Relaxed structures: In5P3Sb2

Films of In5P3Sb2 with (100) faces were cut to different thicknesses. Each has the bulk's composition, and bare surfaces. Indices refer to the conventional cell of the ordered crystal (C2). On the cubic axes of the simpler crystal in which P and Sb aren't told apart, (100) is of the type {310}. The in-plane lattice was held at the bulk's, and all atoms relaxed.

In5P3Sb2 (C2), relaxed in PBEsol:
{"group": "C2", "cell": {"a": 13.645, "b": 6.132, "c": 9.656, "beta": 134.75}, "sites": [["In", "2a", 0, 0.9538, 0], ["In", "4c", 0.0812, 0.5018, 0.7757], ["In", "4c", 0.1932, 0.0205, 0.5821], ["P", "2b", 0, 0.2511, 0.5], ["P", "4c", 0.1064, 0.7508, 0.3111], ["Sb", "4c", 0.1988, 0.2495, 0.1037]]}

The (100) surface of In5P3Sb2 (C2), 4.8 Å film, relaxed in r2SCAN:
10
Lattice="6.1631 0 0 0 9.714 0 0 0 16.8523" pbc="T T F"
Sb 5.333 3.766 6.398
In 3.352 1.661 6.874
In 5.486 7.327 7.417
P 1.247 3.038 7.678
P 4.535 0.025 8.426
In 3.148 4.882 8.426
P 1.247 6.726 9.174
In 5.486 2.437 9.435
In 3.352 8.103 9.979
Sb 5.333 5.997 10.454

The (100) surface of In5P3Sb2 (C2), 4.8 Å film, relaxed in PBEsol:
10
Lattice="6.1319 0 0 0 9.6562 0 0 0 16.8523" pbc="T T F"
Sb 5.346 3.824 6.349
In 3.347 1.685 6.911
In 5.354 7.136 7.546
P 1.232 3.085 7.678
P 4.607 0.025 8.426
In 3.16 4.853 8.426
P 1.232 6.62 9.175
In 5.354 2.57 9.307
In 3.347 8.021 9.941
Sb 5.346 5.881 10.503

The (100) surface of In5P3Sb2 (C2), 9.7 Å film, relaxed in r2SCAN:
20
Lattice="6.1631 0 0 0 9.714 0 0 0 21.6972" pbc="T T F"
In 3.195 2.34 6.148
Sb 5.275 5.172 6.573
P 0.974 3.55 7.377
In 5.892 7.529 8.06
P 4.545 9.68 8.129
In 2.929 4.922 8.533
In 6.037 1.876 9.05
P 1.719 6.941 9.546
In 3.354 8.845 10.272
Sb 4.6 3.824 10.531
Sb 1.518 1.107 11.166
In 0.272 5.8 11.425
P 4.801 7.704 12.151
In 2.955 3.055 12.648
In 6.01 0.009 13.164
P 1.464 4.965 13.568
In 2.81 7.116 13.637
P 4.055 1.381 14.32
Sb 2.194 9.472 15.124
In 0.114 2.591 15.55

The (100) surface of In5P3Sb2 (C2), 9.7 Å film, relaxed in PBEsol:
20
Lattice="6.1319 0 0 0 9.6562 0 0 0 21.6972" pbc="T T F"
In 3.343 2.281 6.476
Sb 5.215 5.133 6.608
P 0.964 3.517 7.346
In 5.814 7.465 8.106
P 4.504 9.636 8.147
In 2.88 4.9 8.539
In 6.024 1.877 9.044
P 1.696 6.909 9.558
In 3.327 8.8 10.288
Sb 4.559 3.795 10.519
Sb 1.493 1.107 11.178
In 0.261 5.758 11.41
P 4.762 7.648 12.14
In 2.958 3.025 12.653
In 5.946 0.002 13.158
P 1.438 4.921 13.55
In 2.748 7.093 13.591
P 4.029 1.385 14.351
Sb 2.149 9.425 15.089
In 0.277 2.621 15.221

The (100) surface of In5P3Sb2 (C2), 14.5 Å film, relaxed in r2SCAN:
30
Lattice="6.1631 0 0 0 9.714 0 0 0 26.5421" pbc="T T F"
In 3.258 2.259 6.175
Sb 5.271 5.137 6.518
P 0.963 3.494 7.333
In 5.853 7.528 7.979
P 4.585 0.009 8.162
In 2.872 4.908 8.455
In 6.1 1.904 9.136
P 1.679 6.941 9.472
In 3.323 8.807 10.23
Sb 4.565 3.885 10.447
Sb 1.547 1.005 11.279
In 0.138 5.937 11.346
P 4.67 7.797 12.192
In 3.059 2.983 12.59
In 5.951 0.049 13.271
P 1.517 4.906 13.271
In 3.059 6.829 13.952
P 4.67 2.016 14.35
In 0.138 3.875 15.196
Sb 1.547 8.808 15.263
Sb 4.565 5.927 16.095
In 3.323 1.006 16.312
P 1.679 2.872 17.07
In 6.1 7.909 17.406
In 2.872 4.905 18.087
P 4.585 0.09 18.38
In 5.853 2.285 18.563
P 0.963 6.319 19.209
Sb 5.271 4.675 20.024
In 3.258 7.553 20.367

The (100) surface of In5P3Sb2 (C2), 14.5 Å film, relaxed in PBEsol:
30
Lattice="6.1319 0 0 0 9.6562 0 0 0 26.5421" pbc="T T F"
In 3.392 2.23 6.497
Sb 5.214 5.098 6.568
P 0.953 3.461 7.317
In 5.788 7.461 8.035
P 4.562 0.019 8.191
In 2.831 4.885 8.476
In 6.088 1.908 9.148
P 1.664 6.907 9.498
In 3.306 8.758 10.248
Sb 4.532 3.86 10.455
Sb 1.528 0.996 11.293
In 0.128 5.904 11.351
P 4.638 7.747 12.198
In 3.033 2.967 12.597
In 5.901 0.049 13.271
P 1.493 4.877 13.271
In 3.033 6.787 13.945
P 4.638 2.007 14.345
In 0.128 3.851 15.191
Sb 1.528 8.758 15.249
Sb 4.532 5.895 16.087
In 3.306 0.996 16.294
P 1.664 2.848 17.044
In 6.088 7.846 17.394
In 2.831 4.869 18.066
P 4.562 0.079 18.351
In 5.788 2.293 18.507
P 0.953 6.293 19.225
Sb 5.214 4.656 19.974
In 3.392 7.525 20.045

The (100) surface of In5P3Sb2 (C2), 19.4 Å film, relaxed in r2SCAN:
40
Lattice="6.1631 0 0 0 9.714 0 0 0 31.387" pbc="T T F"
In 3.252 2.244 6.167
Sb 5.274 5.133 6.493
P 0.967 3.491 7.313
In 5.845 7.517 7.965
P 4.571 9.705 8.165
In 2.881 4.905 8.437
In 6.096 1.894 9.106
P 1.674 6.931 9.452
In 3.307 8.787 10.237
Sb 4.585 3.888 10.427
Sb 1.534 1.01 11.252
In 0.164 5.935 11.35
P 4.658 7.759 12.193
In 3.042 3.003 12.546
In 5.912 0.039 13.216
P 1.541 4.929 13.289
In 3.119 6.819 14.042
P 4.641 2.013 14.301
In 0.11 3.843 15.147
Sb 1.539 8.849 15.182
In 3.192 1.138 16.24
Sb 4.62 5.845 16.205
P 1.559 2.967 17.086
In 0.037 7.875 17.345
P 4.623 0.051 18.098
In 2.831 4.941 18.171
In 6.123 1.978 18.841
P 1.576 6.936 19.194
In 3.246 8.76 20.037
Sb 4.616 3.97 20.135
Sb 1.504 1.092 20.96
In 0.226 5.907 21.15
P 4.756 7.763 21.935
In 3.014 3.086 22.281
In 5.963 0.075 22.95
P 1.489 4.989 23.222
In 2.763 7.177 23.422
P 4.049 1.489 24.074
Sb 2.192 9.562 24.894
In 0.171 2.737 25.22

The (100) surface of In5P3Sb2 (C2), 19.4 Å film, relaxed in PBEsol:
40
Lattice="6.1319 0 0 0 9.6562 0 0 0 31.387" pbc="T T F"
In 3.395 2.199 6.519
Sb 5.219 5.079 6.56
P 0.962 3.446 7.313
In 5.779 7.437 8.036
P 4.549 9.645 8.216
In 2.845 4.871 8.475
In 6.09 1.886 9.133
P 1.66 6.886 9.49
In 3.29 8.726 10.275
Sb 4.558 3.85 10.449
Sb 1.517 0.993 11.286
In 0.156 5.892 11.366
P 4.627 7.698 12.215
In 3.021 2.979 12.566
In 5.863 0.031 13.232
P 1.524 4.896 13.298
In 3.091 6.773 14.052
P 4.611 1.998 14.31
In 0.104 3.816 15.145
Sb 1.524 8.801 15.184
In 3.17 1.135 16.242
Sb 4.59 5.806 16.203
P 1.545 2.953 17.077
In 0.025 7.834 17.335
P 4.59 0.055 18.089
In 2.797 4.92 18.155
In 6.087 1.972 18.821
P 1.561 6.909 19.172
In 3.222 8.715 20.021
Sb 4.583 3.957 20.101
Sb 1.492 1.1 20.938
In 0.224 5.881 21.112
P 4.726 7.721 21.897
In 3.024 3.065 22.254
In 5.911 0.08 22.912
P 1.483 4.962 23.171
In 2.713 7.17 23.351
P 4.028 1.505 24.074
Sb 2.153 9.528 24.827
In 0.329 2.752 24.868
